Relaxed structures: CsMgI3

Films of CsMgI3 with (10-10) faces were cut to different thicknesses. Each has the bulk's composition, and bare surfaces. The in-plane lattice was held at the bulk's, and all atoms relaxed.

CsMgI3 (P63/mmc), relaxed in HSE06 (VASP):
{"group": "P6_3/mmc", "cell": {"a": 8.354, "c": 7.069}, "sites": [["Cs", "2c", "1/3", "2/3", 0.25], ["I", "6h", 0.1606, 0.3211, 0.75], ["Mg", "2a", 0, 0, 0]]}

The (10-10) surface of CsMgI3 (P63/mmc), 7.0 Å film, relaxed in HSE06 (VASP):
10
Lattice="8.3567 0 0 0 7.0694 0 0 0 17.6946" pbc="T T F"
I 4.178 5.302 6.575
Cs 0 5.302 6.895
I 2.155 1.767 7.615
I 6.202 1.767 7.615
Mg 4.178 0 8.847
Mg 4.178 3.535 8.847
I 2.155 5.302 10.079
I 6.202 5.302 10.079
Cs 0 1.767 10.8
I 4.178 1.767 11.12

The (10-10) surface of CsMgI3 (P63/mmc), 7.0 Å film, relaxed in PBEsol (VASP):
10
Lattice="8.1311 0 0 0 6.9442 0 0 0 17.6946" pbc="T T F"
I 4.066 5.208 6.567
Cs 0 5.208 6.93
I 2.049 1.736 7.609
I 6.082 1.736 7.609
Mg 4.066 0 8.847
Mg 4.066 3.472 8.847
I 2.049 5.208 10.086
I 6.082 5.208 10.086
Cs 0 1.736 10.765
I 4.066 1.736 11.127

The (10-10) surface of CsMgI3 (P63/mmc), 7.0 Å film, relaxed in r2SCAN (VASP):
10
Lattice="8.2973 0 0 0 7.0421 0 0 0 17.6946" pbc="T T F"
I 4.149 5.282 6.561
Cs 0 5.282 6.873
I 2.119 1.761 7.608
I 6.178 1.761 7.608
Mg 4.149 0 8.847
Mg 4.149 3.521 8.847
I 2.119 5.282 10.087
I 6.178 5.282 10.087
Cs 0 1.761 10.821
I 4.149 1.761 11.134

The (10-10) surface of CsMgI3 (P63/mmc), 14.1 Å film, relaxed in HSE06 (VASP):
20
Lattice="8.3567 0 0 0 7.0694 0 0 0 24.7364" pbc="T T F"
I 4.178 5.302 6.436
Cs 0 5.302 6.82
I 2.13 1.767 7.573
I 6.227 1.767 7.573
Mg 4.178 0.012 8.701
Mg 4.178 3.523 8.701
I 2.19 5.302 9.965
I 6.167 5.302 9.965
I 4.178 1.767 11.029
Cs 0 1.767 11.143
Cs 4.178 5.302 13.594
I 0 5.302 13.707
I 1.988 1.767 14.771
I 6.368 1.767 14.771
Mg 0 3.547 16.036
Mg 0 7.058 16.036
I 2.048 5.302 17.164
I 6.308 5.302 17.164
Cs 4.178 1.767 17.916
I 0 1.767 18.3

The (10-10) surface of CsMgI3 (P63/mmc), 14.1 Å film, relaxed in PBEsol (VASP):
20
Lattice="8.1311 0 0 0 6.9442 0 0 0 24.7364" pbc="T T F"
I 4.066 5.208 6.519
Cs 0 5.208 6.941
I 2.016 1.736 7.665
I 6.115 1.736 7.665
Mg 4.066 0.011 8.793
Mg 4.066 3.461 8.793
I 2.082 5.208 10.064
I 6.049 5.208 10.064
I 4.066 1.736 11.125
Cs 0 1.736 11.164
I 0 5.208 13.612
Cs 4.066 5.208 13.572
I 1.983 1.736 14.672
I 6.148 1.736 14.672
Mg 0 3.483 15.943
Mg 0 6.933 15.943
I 2.05 5.208 17.071
I 6.081 5.208 17.071
Cs 4.066 1.736 17.796
I 0 1.736 18.218

The (10-10) surface of CsMgI3 (P63/mmc), 14.1 Å film, relaxed in r2SCAN (VASP):
20
Lattice="8.2973 0 0 0 7.0421 0 0 0 24.7364" pbc="T T F"
I 4.149 5.282 6.44
Cs 0 5.282 6.813
I 2.093 1.761 7.586
I 6.205 1.761 7.586
Mg 4.149 0.011 8.721
Mg 4.149 3.51 8.721
I 2.15 5.282 9.991
I 6.147 5.282 9.991
I 4.149 1.761 11.063
Cs 0 1.761 11.152
Cs 4.149 5.282 13.584
I 0 5.282 13.673
I 1.999 1.761 14.745
I 6.299 1.761 14.745
Mg 0 3.532 16.015
Mg 0 7.031 16.015
I 2.056 5.282 17.151
I 6.241 5.282 17.151
Cs 4.149 1.761 17.923
I 0 1.761 18.297

The (10-10) surface of CsMgI3 (P63/mmc), 21.1 Å film, relaxed in HSE06 (VASP):
30
Lattice="8.3567 0 0 0 7.0694 0 0 0 31.7783" pbc="T T F"
I 4.178 5.302 6.356
Cs 0 5.302 6.738
I 2.129 1.767 7.497
I 6.228 1.767 7.497
Mg 4.178 0.012 8.621
Mg 4.178 3.523 8.621
I 2.191 5.302 9.883
I 6.166 5.302 9.883
I 4.178 1.767 10.953
Cs 0 1.767 11.074
Cs 4.178 5.302 13.508
I 0 5.302 13.574
I 2.013 1.767 14.722
I 6.344 1.767 14.722
Mg 0 0 15.889
Mg 0 3.535 15.889
I 2.013 5.302 17.056
I 6.344 5.302 17.056
I 0 1.767 18.204
Cs 4.178 1.767 18.271
Cs 0 5.302 20.705
I 4.178 5.302 20.826
I 2.191 1.767 21.895
I 6.166 1.767 21.895
Mg 4.178 3.547 23.158
Mg 4.178 7.057 23.158
I 2.129 5.302 24.282
I 6.228 5.302 24.282
Cs 0 1.767 25.04
I 4.178 1.767 25.423

The (10-10) surface of CsMgI3 (P63/mmc), 21.1 Å film, relaxed in PBEsol (VASP):
30
Lattice="8.1311 0 0 0 6.9442 0 0 0 31.7783" pbc="T T F"
I 4.066 5.208 6.513
Cs 0 5.208 6.932
I 2.015 1.736 7.664
I 6.117 1.736 7.664
Mg 4.066 0.011 8.788
Mg 4.066 3.461 8.788
I 2.083 5.208 10.056
I 6.048 5.208 10.056
I 4.066 1.736 11.124
Cs 0 1.736 11.181
I 0 5.208 13.569
Cs 4.066 5.208 13.568
I 2.014 1.736 14.718
I 6.117 1.736 14.718
Mg 0 0 15.889
Mg 0 3.472 15.889
I 2.014 5.208 17.06
I 6.117 5.208 17.06
I 0 1.736 18.209
Cs 4.066 1.736 18.211
Cs 0 5.208 20.597
I 4.066 5.208 20.654
I 2.083 1.736 21.722
I 6.048 1.736 21.722
Mg 4.066 3.483 22.99
Mg 4.066 6.933 22.99
I 2.015 5.208 24.114
I 6.117 5.208 24.114
Cs 0 1.736 24.846
I 4.066 1.736 25.266

The (10-10) surface of CsMgI3 (P63/mmc), 21.1 Å film, relaxed in r2SCAN (VASP):
30
Lattice="8.2973 0 0 0 7.0421 0 0 0 31.7783" pbc="T T F"
I 4.149 5.282 6.367
Cs 0 5.282 6.741
I 2.093 1.761 7.517
I 6.204 1.761 7.517
Mg 4.149 0.011 8.649
Mg 4.149 3.51 8.649
I 2.152 5.282 9.917
I 6.146 5.282 9.917
I 4.149 1.761 10.995
Cs 0 1.761 11.097
Cs 4.149 5.282 13.513
I 0 5.282 13.56
I 2.024 1.761 14.715
I 6.274 1.761 14.715
Mg 0 0 15.889
Mg 0 3.521 15.889
I 2.024 5.282 17.063
I 6.274 5.282 17.063
I 0 1.761 18.218
Cs 4.149 1.761 18.265
Cs 0 5.282 20.681
I 4.149 5.282 20.783
I 2.152 1.761 21.862
I 6.146 1.761 21.862
Mg 4.149 3.532 23.129
Mg 4.149 7.031 23.129
I 2.093 5.282 24.261
I 6.204 5.282 24.261
Cs 0 1.761 25.037
I 4.149 1.761 25.412
